Relaxed structures: H2ZrTeO6

Hydrostatic pressure was applied to H2ZrTeO6. The atoms and the lattice relaxed at each pressure.

H2ZrTeO6 (R-3), at 4 GPa, relaxed in r2SCAN (VASP):
{"group": "R-3", "cell": {"a": 4.629, "c": 14.557}, "sites": [["H", "6c", 0, 0, 0.2406], ["O", "18f", 0.015, 0.3665, 0.9118], ["Te", "3b", 0, 0, 0.5], ["Zr", "3a", 0, 0, 0]]}

H2ZrTeO6 (R-3), at 4 GPa, relaxed in PBE (VASP):
{"group": "R-3", "cell": {"a": 4.671, "c": 14.697}, "sites": [["H", "6c", 0, 0, 0.2409], ["O", "18f", 0.0163, 0.6999, 0.2457], ["Te", "3b", 0, 0, 0.5], ["Zr", "3a", 0, 0, 0]]}

H2ZrTeO6 (R-3), at 8 GPa, relaxed in r2SCAN (VASP):
{"group": "R-3", "cell": {"a": 4.607, "c": 14.461}, "sites": [["H", "6c", 0, 0, 0.2407], ["O", "18f", 0.0158, 0.3674, 0.9119], ["Te", "3b", 0, 0, 0.5], ["Zr", "3a", 0, 0, 0]]}

H2ZrTeO6 (R-3), at 8 GPa, relaxed in PBE (VASP):
{"group": "R-3", "cell": {"a": 4.646, "c": 14.589}, "sites": [["H", "6c", 0, 0, 0.241], ["O", "18f", 0.0163, 0.3155, 0.2458], ["Te", "3b", 0, 0, 0.5], ["Zr", "3a", 0, 0, 0]]}

H2ZrTeO6 (R-3), at 16 GPa, relaxed in r2SCAN (VASP):
{"group": "R-3", "cell": {"a": 4.568, "c": 14.282}, "sites": [["H", "6c", 0, 0, 0.2409], ["O", "18f", 0.0174, 0.3691, 0.9121], ["Te", "3b", 0, 0, 0.5], ["Zr", "3a", 0, 0, 0]]}

H2ZrTeO6 (R-3), at 16 GPa, relaxed in PBE (VASP):
{"group": "R-3", "cell": {"a": 4.603, "c": 14.388}, "sites": [["H", "6c", 0, 0, 0.2411], ["O", "18f", 0.0164, 0.3139, 0.2459], ["Te", "3b", 0, 0, 0.5], ["Zr", "3a", 0, 0, 0]]}
